Relaxed structures: InGa3N2Sb2

One point defect at a time was put into InGa3N2Sb2: Ga vacancy (next to 4 Sb); Sb-on-In antisite. The perfect cell has 32 atoms. Its lattice was held, and the atoms relaxed.

A neutral Ga vacancy (next to 4 Sb) in InGa3N2Sb2 (R3m), 32-atom cell, relaxed in r2SCAN:
{"group": "R3m", "cell": {"a": 7.674, "c": 38.748}, "sites": [["Ga", "3a", 0, 0, 0.5181], ["Ga", "3a", 0, 0, 0.9846], ["Ga", "9b", 0.0105, 0.5053, 0.9868], ["Ga", "9b", 0.0183, 0.5092, 0.518], ["Ga", "9b", 0.1741, 0.3482, 0.0827], ["In", "3a", 0, 0, 0.2497], ["In", "9b", 0.1667, 0.3334, 0.5842], ["N", "3a", 0, 0, 0.3062], ["N", "3a", 0, 0, 0.5676], ["N", "9b", 0.1667, 0.3333, 0.9005], ["N", "9b", 0.1721, 0.3442, 0.6395], ["Sb", "3a", 0, 0, 0.0544], ["Sb", "3a", 0, 0, 0.8117], ["Sb", "9b", 0.0037, 0.5018, 0.818], ["Sb", "9b", 0.1949, 0.3899, 0.3888]]}

A neutral Ga vacancy (next to 4 Sb) in InGa3N2Sb2 (R3m), 32-atom cell, relaxed in PBEsol:
{"group": "R3m", "cell": {"a": 7.569, "c": 39.25}, "sites": [["Ga", "3a", 0, 0, 0.0154], ["Ga", "3a", 0, 0, 0.4811], ["Ga", "9b", 0.0201, 0.5101, 0.25], ["Ga", "9b", 0.1703, 0.3405, 0.3473], ["Ga", "9b", 0.1784, 0.3567, 0.8146], ["In", "3a", 0, 0, 0.7501], ["In", "9b", 0.1668, 0.3336, 0.0819], ["N", "3a", 0, 0, 0.4323], ["N", "3a", 0, 0, 0.6942], ["N", "9b", 0.0071, 0.5035, 0.6938], ["N", "9b", 0.1674, 0.3348, 0.7661], ["Sb", "3a", 0, 0, 0.1899], ["Sb", "3a", 0, 0, 0.9457], ["Sb", "9b", 0.06, 0.53, 0.9454], ["Sb", "9b", 0.1698, 0.3396, 0.5155]]}

A neutral Sb-on-In antisite in InGa3N2Sb2 (R3m), 32-atom cell, relaxed in r2SCAN:
{"group": "R3m", "cell": {"a": 7.674, "c": 38.748}, "sites": [["Ga", "3a", 0, 0, 0.0184], ["Ga", "3a", 0, 0, 0.2508], ["Ga", "3a", 0, 0, 0.4788], ["Ga", "9b", 0.0046, 0.5023, 0.0194], ["Ga", "9b", 0.0086, 0.5043, 0.2522], ["Ga", "9b", 0.1902, 0.3804, 0.8176], ["In", "9b", 0.1681, 0.3363, 0.0846], ["N", "3a", 0, 0, 0.067], ["N", "3a", 0, 0, 0.8014], ["N", "9b", 0.0199, 0.5099, 0.0686], ["N", "9b", 0.0433, 0.5216, 0.8062], ["Sb", "3a", 0, 0, 0.3181], ["Sb", "3a", 0, 0, 0.5512], ["Sb", "3a", 0, 0, 0.7488], ["Sb", "9b", 0.0026, 0.5013, 0.3196], ["Sb", "9b", 0.0055, 0.5027, 0.5537]]}

A neutral Sb-on-In antisite in InGa3N2Sb2 (R3m), 32-atom cell, relaxed in PBEsol:
{"group": "R3m", "cell": {"a": 7.569, "c": 39.25}, "sites": [["Ga", "3a", 0, 0, 0.5208], ["Ga", "3a", 0, 0, 0.7488], ["Ga", "3a", 0, 0, 0.981], ["Ga", "9b", 0.0334, 0.5167, 0.5169], ["Ga", "9b", 0.1691, 0.3381, 0.3132], ["Ga", "9b", 0.1704, 0.3409, 0.0806], ["In", "9b", 0.0014, 0.5007, 0.2484], ["N", "3a", 0, 0, 0.1984], ["N", "3a", 0, 0, 0.9327], ["N", "9b", 0.1755, 0.351, 0.2645], ["N", "9b", 0.1838, 0.3677, 0.5271], ["Sb", "3a", 0, 0, 0.2517], ["Sb", "3a", 0, 0, 0.449], ["Sb", "3a", 0, 0, 0.682], ["Sb", "9b", 0.1682, 0.3365, 0.0139], ["Sb", "9b", 0.1695, 0.339, 0.7805]]}
